Computed properties of La3Ag3Si2Ge (P-6)

This crystal was modelled from GdAgGe (P-62m) by replacing Gd by La, then replacing 66.7% of the Ge by Si in an ordered pattern.

The geometry is from PBEsol (Quantum ESPRESSO, 50 Ry cutoff) under symmetry constraints. Single-point runs followed with r2SCAN (GPAW). Values from the machine-learned potential PET-OMAD-S follow a separate relaxation.

Computing times, on virtual CPUs of a shared server
Method | k-points | One run
PBEsol (Quantum ESPRESSO) | 5×5×7 | 2.5 min on 8 CPUs
r2SCAN (GPAW) | 5×5×7 | not given
PET-OMAD-S | n/a | under 1 s on 1 CPU
One run is the wall time to compute the 9-atom cell from scratch, at fixed geometry with those k-points, plus any analysis of its bands, orbitals and charges, which differs between methods.

The density of states is a broadened average over interpolated bands, and can be 20% or more from the value at the Fermi level itself.

The crystal is hexagonal (P-6). Its primitive cell in POSCAR format:
La3Ag3Si2Ge
1.0
7.2439 0 0
-3.6219 6.2734 0
0 0 4.3688
Si Ge Ag La
2 1 3 3
Direct
0 0 0
0.6667 0.3333 0.5
0.3333 0.6667 0.5
0.7612 0.0065 0.5
0.2453 0.2388 0.5
0.9935 0.7547 0.5
0.9993 0.4166 0
0.5834 0.5827 0
0.4173 0.0007 0

At 0 K, PET-OMAD-S finds no imaginary vibration in a supercell of 18 atoms.

Formation energy (eV/atom): PBEsol gives −0.592, PET-OMAD-S gives −0.640
Volume per atom (Å³): PBEsol gives 22.06, PET-OMAD-S gives 21.86
Bulk modulus (GPa): PET-OMAD-S gives 78
Density of states within 0.4 eV of E_F (states/eV per atom): PBEsol gives 0.28, r2SCAN gives 0.21

It has no band gap in PBEsol.